Relaxed structures: Zr8Cu2GaPd

In Zr8Cu2GaPd, every Cu atom was replaced by Zn or Au. Each began in the structure of Zr8Cu2GaPd, and the atoms and the lattice relaxed within its symmetry.

Zr8Cu2GaPd (P422), relaxed in r2SCAN (VASP):
{"group": "P422", "cell": {"a": 6.779, "c": 5.133}, "sites": [["Cu", "1a", 0, 0, 0], ["Cu", "1d", 0.5, 0.5, 0.5], ["Ga", "1c", 0.5, 0.5, 0], ["Pd", "1b", 0, 0, 0.5], ["Zr", "8p", 0.1559, 0.3433, 0.2466]]}

Zr8Cu2GaPd (P422), relaxed in PBEsol (VASP):
{"group": "P422", "cell": {"a": 6.716, "c": 5.062}, "sites": [["Cu", "1a", 0, 0, 0], ["Cu", "1d", 0.5, 0.5, 0.5], ["Ga", "1c", 0.5, 0.5, 0], ["Pd", "1b", 0, 0, 0.5], ["Zr", "8p", 0.1555, 0.343, 0.2465]]}

Zr8Zn2GaPd (P422), relaxed in PBEsol (VASP):
{"group": "P422", "cell": {"a": 6.779, "c": 5.087}, "sites": [["Ga", "1c", 0.5, 0.5, 0], ["Pd", "1b", 0, 0, 0.5], ["Zn", "1a", 0, 0, 0], ["Zn", "1d", 0.5, 0.5, 0.5], ["Zr", "8p", 0.1538, 0.3461, 0.2457]]}

Zr8Au2GaPd (P422), relaxed in PBEsol (VASP):
{"group": "P422", "cell": {"a": 6.727, "c": 5.331}, "sites": [["Au", "1a", 0, 0, 0], ["Au", "1d", 0.5, 0.5, 0.5], ["Ga", "1c", 0.5, 0.5, 0], ["Pd", "1b", 0, 0, 0.5], ["Zr", "8p", 0.1543, 0.3449, 0.2465]]}

Zr8Au2GaPd (P422), held on the lattice of Zr8Cu2GaPd, relaxed in r2SCAN (VASP):
{"group": "P422", "cell": {"a": 6.779, "c": 5.132}, "sites": [["Au", "1a", 0, 0, 0], ["Au", "1d", 0.5, 0.5, 0.5], ["Ga", "1c", 0.5, 0.5, 0], ["Pd", "1b", 0, 0, 0.5], ["Zr", "8p", 0.1539, 0.346, 0.2469]]}

Zr8Au2GaPd (P422), held on the lattice of Zr8Cu2GaPd, relaxed in PBEsol (VASP):
{"group": "P422", "cell": {"a": 6.716, "c": 5.062}, "sites": [["Au", "1a", 0, 0, 0], ["Au", "1d", 0.5, 0.5, 0.5], ["Ga", "1c", 0.5, 0.5, 0], ["Pd", "1b", 0, 0, 0.5], ["Zr", "8p", 0.1536, 0.3457, 0.247]]}
